Relaxed structures: FeCo2Ga

In FeCo2Ga at 6 GPa, every Co atom was replaced by Cu, Ru or Ir. Each began in the structure of FeCo2Ga, and the atoms and the lattice relaxed at 6 GPa within its symmetry.

FeCo2Ga (Fm-3m), at 6 GPa, spin-polarized, relaxed in r2SCAN (VASP):
{"group": "Fm-3m", "cell": {"a": 5.618}, "sites": [["Co", "8c", 0.25, 0.25, 0.25], ["Fe", "4a", 0, 0, 0], ["Ga", "4b", 0, 0, 0.5]]}

FeCo2Ga (Fm-3m), at 6 GPa, spin-polarized, relaxed in PBEsol (VASP):
{"group": "Fm-3m", "cell": {"a": 5.586}, "sites": [["Co", "8c", 0.25, 0.25, 0.25], ["Fe", "4a", 0, 0, 0], ["Ga", "4b", 0, 0, 0.5]]}

FeCo2Ga (Fm-3m), at 6 GPa, spin-polarized, relaxed in LAK (VASP):
{"group": "Fm-3m", "cell": {"a": 5.724}, "sites": [["Co", "8c", 0.25, 0.25, 0.25], ["Fe", "4a", 0, 0, 0], ["Ga", "4b", 0, 0, 0.5]]}

FeCu2Ga (Fm-3m), at 6 GPa, spin-polarized, relaxed in r2SCAN (VASP):
{"group": "Fm-3m", "cell": {"a": 5.766}, "sites": [["Cu", "8c", 0.25, 0.25, 0.25], ["Fe", "4a", 0, 0, 0], ["Ga", "4b", 0, 0, 0.5]]}

FeCu2Ga (Fm-3m), at 6 GPa, spin-polarized, relaxed in PBEsol (VASP):
{"group": "Fm-3m", "cell": {"a": 5.721}, "sites": [["Cu", "8c", 0.25, 0.25, 0.25], ["Fe", "4a", 0, 0, 0], ["Ga", "4b", 0, 0, 0.5]]}

FeCu2Ga (Fm-3m), at 6 GPa, spin-polarized, relaxed in LDA (Quantum ESPRESSO):
{"group": "Fm-3m", "cell": {"a": 5.64}, "sites": [["Cu", "8c", 0.25, 0.25, 0.25], ["Fe", "4a", 0, 0, 0], ["Ga", "4b", 0, 0, 0.5]]}

FeCu2Ga (Fm-3m), at 6 GPa, spin-polarized, relaxed in LAK (VASP):
{"group": "Fm-3m", "cell": {"a": 5.858}, "sites": [["Cu", "8c", 0.25, 0.25, 0.25], ["Fe", "4a", 0, 0, 0], ["Ga", "4b", 0, 0, 0.5]]}

FeRu2Ga (Fm-3m), at 6 GPa, spin-polarized, relaxed in r2SCAN (VASP):
{"group": "Fm-3m", "cell": {"a": 5.908}, "sites": [["Fe", "4a", 0, 0, 0], ["Ga", "4b", 0, 0, 0.5], ["Ru", "8c", 0.25, 0.25, 0.25]]}

FeRu2Ga (Fm-3m), at 6 GPa, spin-polarized, relaxed in PBEsol (VASP):
{"group": "Fm-3m", "cell": {"a": 5.867}, "sites": [["Fe", "4a", 0, 0, 0], ["Ga", "4b", 0, 0, 0.5], ["Ru", "8c", 0.25, 0.25, 0.25]]}

FeRu2Ga (Fm-3m), at 6 GPa, spin-polarized, relaxed in LDA (Quantum ESPRESSO):
{"group": "Fm-3m", "cell": {"a": 5.816}, "sites": [["Fe", "4a", 0, 0, 0], ["Ga", "4b", 0, 0, 0.5], ["Ru", "8c", 0.25, 0.25, 0.25]]}

FeRu2Ga (Fm-3m), at 6 GPa, spin-polarized, relaxed in LAK (VASP) (doubtful):
{"group": "Fm-3m", "cell": {"a": 6.002}, "sites": [["Fe", "4a", 0, 0, 0], ["Ga", "4b", 0, 0, 0.5], ["Ru", "8c", 0.25, 0.25, 0.25]]}

FeIr2Ga (Fm-3m), at 6 GPa, spin-polarized, relaxed in r2SCAN (VASP):
{"group": "Fm-3m", "cell": {"a": 5.986}, "sites": [["Fe", "4a", 0, 0, 0], ["Ga", "4b", 0, 0, 0.5], ["Ir", "8c", 0.25, 0.25, 0.25]]}

FeIr2Ga (Fm-3m), at 6 GPa, spin-polarized, relaxed in PBEsol (VASP):
{"group": "Fm-3m", "cell": {"a": 5.948}, "sites": [["Fe", "4a", 0, 0, 0], ["Ga", "4b", 0, 0, 0.5], ["Ir", "8c", 0.25, 0.25, 0.25]]}

FeIr2Ga (Fm-3m), at 6 GPa, spin-polarized, relaxed in LDA (Quantum ESPRESSO):
{"group": "Fm-3m", "cell": {"a": 5.898}, "sites": [["Fe", "4a", 0, 0, 0], ["Ga", "4b", 0, 0, 0.5], ["Ir", "8c", 0.25, 0.25, 0.25]]}

FeIr2Ga (Fm-3m), at 6 GPa, spin-polarized, relaxed in LAK (VASP):
{"group": "Fm-3m", "cell": {"a": 6.051}, "sites": [["Fe", "4a", 0, 0, 0], ["Ga", "4b", 0, 0, 0.5], ["Ir", "8c", 0.25, 0.25, 0.25]]}
